Tetragonal SnBeS2 from first principles

SnBeS2 was derived from SnZnS2 (P4mm; itself made from SnO by substitution) by replacing Zn by Cd, then replacing Cd by Be.

How was it computed?
The geometry is from rev-vdW-DF2 (VASP, 450 eV cutoff) under symmetry constraints.

Computing times, on virtual CPUs of a shared server
Method | k-points | One run
rev-vdW-DF2 (VASP) | 7×7×10 | 55 s on 1 CPU
rSCAN (VASP) | 7×7×10 | 73 s on 1 CPU
One run is the wall time to compute the 4-atom cell from scratch, at fixed geometry with those k-points, plus any analysis of its bands, orbitals and charges, which differs between methods.

A machine-learned potential finds that this structure, once disturbed, distorts and gains at least 331 meV per atom. The formation energy's elemental references include the S8 molecule.

Where are the atoms?
The crystal is tetragonal, P4mm (No. 99), with a = 4.533 Å, c = 4.010 Å. Its sites are S 2c (0, 1/2, 0.910); Be 1b (1/2, 1/2, 0.887); Sn 1a (0, 0, 0.292). Be has 4 S at 2.27 Å; Sn has 4 S at 2.73 Å.

What does the calculation predict?
Property | rev-vdW-DF2
Formation energy (eV/atom) | −0.367
Volume per atom (Å³) | 20.59
Highest TO phonon at Γ (cm⁻¹) | 284

It has no band gap in rev-vdW-DF2.

What is known of its stability?
At 0 K, rev-vdW-DF2 finds it unstable, with imaginary vibration at the zone centre (down to 164i cm⁻¹).